Crystal record: CaLa2O4 (Cmcm)

This crystal was derived from BaLa2O4 (Cmcm) by replacing Ba by Ca.

Method
HSE06: hybrid DFT (VASP), gave the structure
r2SCAN: meta-GGA DFT (VASP), relaxed for itself
SevenNet-l3i5: machine-learned potential, relaxed for itself
TASK: meta-GGA DFT (VASP), at the HSE06 geometry

Computing times, on virtual CPUs of a shared Intel Xeon server
Method | k-points | One run
HSE06 (VASP) | 4×4×1 | 16 min on 16 CPUs
r2SCAN (VASP) | 7×7×2 | 2.5 min on 16 CPUs
TASK (VASP) | 7×7×2 | 7.3 min on 4 CPUs
DD-r2SCANH (VASP) | 4×4×1 | 6.1 min on 16 CPUs
SevenNet-l3i5 | n/a | under 1 s on 1 CPU
One run is the wall time to compute the 14-atom cell from scratch, at fixed geometry with those k-points, plus any analysis of its bands, orbitals and charges, which differs between methods. One run of DD-r2SCANH (VASP) leaves out the run for its permittivity. Semilocal runs correct the energies, forces and stresses of HSE06 (VASP) for a coarse k-mesh, and a single run's time leaves them out.

A machine-learned potential finds that this structure, once disturbed, distorts and gains at least 69 meV per atom. TASK is a meta-GGA for band gaps, whose exchange depends strongly on the kinetic energy density, with LDA correlation. The HSE06 k-mesh is coarse, which can put its gap about 0.1 eV off.

Properties
Band gap (eV): HSE06 gives 4.16, r2SCAN gives 3.13, TASK gives 4.07
Formation energy (eV/atom): HSE06 gives −3.274, r2SCAN gives −3.450, SevenNet-l3i5 gives −3.165
Volume per atom (Å³): HSE06 gives 16.58, r2SCAN gives 16.58, SevenNet-l3i5 gives 16.78
Harmonic-mean electron mass (m_e): r2SCAN gives 0.956, TASK gives 0.970

In HSE06 the gap is nearly direct; the valence edge is mainly O p; the conduction edge is mainly La d. mBJ in the program VASP has no result, as it failed a test of convergence.

Stability
At 0 K, SevenNet-l3i5 finds it unstable against strain.

Structure
The crystal is orthorhombic, Cmcm (No. 63), with a = 3.488 Å, b = 11.724 Å, c = 11.351 Å. Its sites are O 4a (0, 0, 0), 4c (0, 0.5197, 1/4), 8f (0, 0.2681, 0.1138); Ca 4c (0, 0.1104, 3/4); La 8f (0, 0.6315, 0.0766). La has 6 O at 2.37 to 2.48 Å.